Relaxed structures: Hf2ZrNbO8

Biaxial strain was applied to Hf2ZrNbO8 in the (001) plane. Positive strain is tensile. The atoms and the rest of the lattice relaxed, so that the only stress is the imposed one.

Hf2ZrNbO8 (P-4m2), -1.2% biaxial strain in the (001) plane, relaxed in PBEsol (VASP):
{"group": "P-4m2", "cell": {"a": 3.513, "c": 10.253}, "sites": [["Hf", "2f", 0.5, 0.5, 0.2471], ["Nb", "1a", 0, 0, 0], ["O", "2g", 0, 0.5, 0.0988], ["O", "2g", 0, 0.5, 0.3495], ["O", "2g", 0, 0.5, 0.6048], ["O", "2g", 0, 0.5, 0.8557], ["Zr", "1d", 0, 0, 0.5]]}

Hf2ZrNbO8 (P-4m2), +1.2% biaxial strain in the (001) plane, relaxed in PBEsol (VASP):
{"group": "P-4m2", "cell": {"a": 3.599, "c": 10.139}, "sites": [["Hf", "2f", 0.5, 0.5, 0.247], ["Nb", "1a", 0, 0, 0], ["O", "2g", 0, 0.5, 0.0974], ["O", "2g", 0, 0.5, 0.348], ["O", "2g", 0, 0.5, 0.6033], ["O", "2g", 0, 0.5, 0.8544], ["Zr", "1d", 0, 0, 0.5]]}

Hf2ZrNbO8 (P-4m2), +2.4% biaxial strain in the (001) plane, relaxed in PBEsol (VASP):
{"group": "P-4m2", "cell": {"a": 3.641, "c": 10.094}, "sites": [["Hf", "2f", 0.5, 0.5, 0.247], ["Nb", "1a", 0, 0, 0], ["O", "2g", 0, 0.5, 0.0965], ["O", "2g", 0, 0.5, 0.3471], ["O", "2g", 0, 0.5, 0.6023], ["O", "2g", 0, 0.5, 0.8535], ["Zr", "1d", 0, 0, 0.5]]}

Hf2ZrNbO8 (P-4m2), +2.4% biaxial strain in the (001) plane, other dimensions held, relaxed in PBEsol (VASP):
{"group": "P-4m2", "cell": {"a": 3.641, "c": 10.192}, "sites": [["Hf", "2f", 0.5, 0.5, 0.247], ["Nb", "1a", 0, 0, 0], ["O", "2g", 0, 0.5, 0.0949], ["O", "2g", 0, 0.5, 0.3455], ["O", "2g", 0, 0.5, 0.6007], ["O", "2g", 0, 0.5, 0.8519], ["Zr", "1d", 0, 0, 0.5]]}
